Relaxed structures: KMg4PAs2

Hydrostatic pressure was applied to KMg4PAs2. The atoms and the lattice relaxed at each pressure.

KMg4PAs2 (P4/mmm), relaxed in HSE06 (VASP):
{"group": "P4/mmm", "cell": {"a": 4.389, "c": 10.294}, "sites": [["As", "2h", 0.5, 0.5, 0.2078], ["K", "1a", 0, 0, 0], ["Mg", "4i", 0, 0.5, 0.3418], ["P", "1b", 0, 0, 0.5]]}

KMg4PAs2 (P4/mmm), relaxed in PBEsol (Quantum ESPRESSO):
{"group": "P4/mmm", "cell": {"a": 4.374, "c": 10.108}, "sites": [["As", "2h", 0.5, 0.5, 0.1999], ["K", "1a", 0, 0, 0], ["Mg", "4i", 0, 0.5, 0.3393], ["P", "1b", 0, 0, 0.5]]}

KMg4PAs2 (P4/mmm), at 1 GPa, relaxed in HSE06 (VASP):
{"group": "P4/mmm", "cell": {"a": 4.357, "c": 10.105}, "sites": [["As", "2h", 0.5, 0.5, 0.2025], ["K", "1a", 0, 0, 0], ["Mg", "4i", 0, 0.5, 0.3397], ["P", "1b", 0, 0, 0.5]]}

KMg4PAs2 (P4/mmm), at 1 GPa, relaxed in PBEsol (Quantum ESPRESSO):
{"group": "P4/mmm", "cell": {"a": 4.341, "c": 9.929}, "sites": [["As", "2h", 0.5, 0.5, 0.1947], ["K", "1a", 0, 0, 0], ["Mg", "4i", 0, 0.5, 0.3374], ["P", "1b", 0, 0, 0.5]]}

KMg4PAs2 (P4/mmm), at 1 GPa, relaxed in r2SCAN (VASP):
{"group": "P4/mmm", "cell": {"a": 4.356, "c": 10.071}, "sites": [["As", "2h", 0.5, 0.5, 0.2023], ["K", "1a", 0, 0, 0], ["Mg", "4i", 0, 0.5, 0.3393], ["P", "1b", 0, 0, 0.5]]}

KMg4PAs2 (P4/mmm), at 2 GPa, relaxed in HSE06 (VASP):
{"group": "P4/mmm", "cell": {"a": 4.327, "c": 9.956}, "sites": [["As", "2h", 0.5, 0.5, 0.1983], ["K", "1a", 0, 0, 0], ["Mg", "4i", 0, 0.5, 0.3382], ["P", "1b", 0, 0, 0.5]]}

KMg4PAs2 (P4/mmm), at 2 GPa, relaxed in PBEsol (Quantum ESPRESSO):
{"group": "P4/mmm", "cell": {"a": 4.311, "c": 9.785}, "sites": [["As", "2h", 0.5, 0.5, 0.1905], ["K", "1a", 0, 0, 0], ["Mg", "4i", 0, 0.5, 0.3359], ["P", "1b", 0, 0, 0.5]]}

KMg4PAs2 (P4/mmm), at 2 GPa, relaxed in r2SCAN (VASP):
{"group": "P4/mmm", "cell": {"a": 4.327, "c": 9.928}, "sites": [["As", "2h", 0.5, 0.5, 0.1983], ["K", "1a", 0, 0, 0], ["Mg", "4i", 0, 0.5, 0.3378], ["P", "1b", 0, 0, 0.5]]}

KMg4PAs2 (P4/mmm), at 3 GPa, relaxed in HSE06 (VASP):
{"group": "P4/mmm", "cell": {"a": 4.301, "c": 9.827}, "sites": [["As", "2h", 0.5, 0.5, 0.1948], ["K", "1a", 0, 0, 0], ["Mg", "4i", 0, 0.5, 0.3369], ["P", "1b", 0, 0, 0.5]]}

KMg4PAs2 (P4/mmm), at 3 GPa, relaxed in PBEsol (Quantum ESPRESSO):
{"group": "P4/mmm", "cell": {"a": 4.285, "c": 9.665}, "sites": [["As", "2h", 0.5, 0.5, 0.1871], ["K", "1a", 0, 0, 0], ["Mg", "4i", 0, 0.5, 0.3347], ["P", "1b", 0, 0, 0.5]]}

KMg4PAs2 (P4/mmm), at 3 GPa, relaxed in r2SCAN (VASP):
{"group": "P4/mmm", "cell": {"a": 4.301, "c": 9.807}, "sites": [["As", "2h", 0.5, 0.5, 0.195], ["K", "1a", 0, 0, 0], ["Mg", "4i", 0, 0.5, 0.3367], ["P", "1b", 0, 0, 0.5]]}

KMg4PAs2 (P4/mmm), at 4 GPa, relaxed in HSE06 (VASP):
{"group": "P4/mmm", "cell": {"a": 4.277, "c": 9.716}, "sites": [["As", "2h", 0.5, 0.5, 0.1917], ["K", "1a", 0, 0, 0], ["Mg", "4i", 0, 0.5, 0.3358], ["P", "1b", 0, 0, 0.5]]}

KMg4PAs2 (P4/mmm), at 4 GPa, relaxed in PBEsol (Quantum ESPRESSO):
{"group": "P4/mmm", "cell": {"a": 4.261, "c": 9.563}, "sites": [["As", "2h", 0.5, 0.5, 0.1842], ["K", "1a", 0, 0, 0], ["Mg", "4i", 0, 0.5, 0.3338], ["P", "1b", 0, 0, 0.5]]}

KMg4PAs2 (P4/mmm), at 4 GPa, relaxed in r2SCAN (VASP):
{"group": "P4/mmm", "cell": {"a": 4.278, "c": 9.702}, "sites": [["As", "2h", 0.5, 0.5, 0.1922], ["K", "1a", 0, 0, 0], ["Mg", "4i", 0, 0.5, 0.3357], ["P", "1b", 0, 0, 0.5]]}
